Computed properties of Fe12Ga3Ge (Imm2)

This crystal was built from Fe3Ge (P63/mmc) by replacing 75% of the Ge by Ga in an ordered pattern.

GPAW relaxed the cell in PBEsol, with GPAW's PBE PAW data sets, plane waves to 550 eV, Gaussian smearing of 0.1 eV. That geometry also served for r2SCAN (VASP). A copy was also relaxed with the machine-learned potential PET-OMat-S.

Computing times, on virtual CPUs of a shared AMD EPYC server
Method | k-points | One run
PBEsol (GPAW) | 7×7×7 | 9.8 min on 8 CPUs
r2SCAN (VASP) | 7×7×7 | not given
PET-OMat-S | n/a | under 1 s on 1 CPU
One run is the wall time to compute the 16-atom cell from scratch, at fixed geometry with those k-points, plus any analysis of its bands, orbitals and charges, which differs between methods.

The density of states is a broadened average over interpolated bands, and can be 20% or more from the value at the Fermi level itself. The spins were started parallel, and another order may lie lower.

data_Fe12Ga3Ge
_symmetry_space_group_name_H-M 'Imm2'
_symmetry_Int_Tables_number 44
_cell_length_a 5.114
_cell_length_b 8.275
_cell_length_c 8.858
_cell_angle_alpha 90
_cell_angle_beta 90
_cell_angle_gamma 90
loop_
_atom_site_label
_atom_site_fract_x
_atom_site_fract_y
_atom_site_fract_z
Fe1 0.2408 0.2505 0.0802
Fe2 0.241 0 0.9193
Fe3 0.2597 0 0.4203
Fe4 0 0.2498 0.8396
Fe5 0 0.5 0.1615
Fe6 0 0 0.1592
Ga1 0 0.2492 0.3333
Ge1 0 0 0.6669
Ga2 0.5 0 0.1665

Property | PBEsol | PET-OMat-S | r2SCAN
Formation energy (eV/atom) | −0.134 | −0.111 | n/a
Spin moment per atom (μB) | 1.60 | n/a | 1.81
Volume per atom (Å³) | 11.71 | 12.12 | n/a
Bulk modulus (GPa) | n/a | 119 | n/a
Density of states within 0.4 eV of E_F (states/eV per atom) | 0.78 | n/a | 0.57

It has no band gap in PBEsol, and the states at the Fermi level are mainly Fe d.

At 0 K, PET-OMat-S finds no imaginary vibration in a supercell of 32 atoms. Its PBEsol energy of mixing from Fe3Ge and Fe3Ga in the P63/mmc structure is −5 meV/atom.